Monoclinic BiIn2SbTe6 from first principles

The starting structure is that of Sb2Te3 (R-3m), with 1/2 of the Sb replaced by In and 1/4 of the Sb replaced by Bi in one ordered arrangement.

VASP relaxed the cell in r2SCAN+D3(BJ), with PBE PAW potentials (In_d, Sb, Te, Bi_d), a 450 eV cutoff, Gaussian smearing of 0.1 eV. A copy was also relaxed with rev-vdW-DF2 (VASP).

Computing times, on virtual CPUs of a shared Intel Xeon server
Method | k-points | One run
r2SCAN+D3(BJ) (VASP) | 5×8×4 | not given
r2SCAN+D3(BJ) (GPAW) | 5×8×4 | 6.6 min on 8 CPUs
rev-vdW-DF2 (VASP) | 5×8×4 | not given
One run is the wall time to compute the 10-atom cell from scratch, at fixed geometry with those k-points, plus any analysis of its bands, orbitals and charges, which differs between methods.

Spin-orbit coupling is left out of the properties listed below, though the crystal holds Bi, Sb and Te. The density of states is a broadened average over interpolated bands, and can be 20% or more from the value at the Fermi level itself.

data_BiIn2SbTe6
_symmetry_space_group_name_H-M 'Pm'
_symmetry_Int_Tables_number 6
_cell_length_a 7.44
_cell_length_b 4.3
_cell_length_c 10.512
_cell_angle_alpha 90
_cell_angle_beta 103.79
_cell_angle_gamma 90
loop_
_atom_site_label
_atom_site_fract_x
_atom_site_fract_y
_atom_site_fract_z
In1 0.6003 0 0.8002
In2 0.1025 0.5 0.8065
Sb1 0.8995 0.5 0.1916
Te1 0.7944 0 0.356
Te2 0.2179 0 0.6596
Te3 0.9934 0 0.9907
Te4 0.2782 0.5 0.3595
Te5 0.7201 0.5 0.6565
Te6 0.4975 0.5 0.9893
Bi1 0.3961 0 0.1901

Band gap (eV): r2SCAN+D3(BJ) gives 0.21, rev-vdW-DF2 gives 0.00
Formation energy (eV/atom): r2SCAN+D3(BJ) gives −0.290, rev-vdW-DF2 gives −0.206
Volume per atom (Å³): r2SCAN+D3(BJ) gives 32.66, rev-vdW-DF2 gives 32.52
Density of states at E_F (states/eV per atom): rev-vdW-DF2 gives 0.12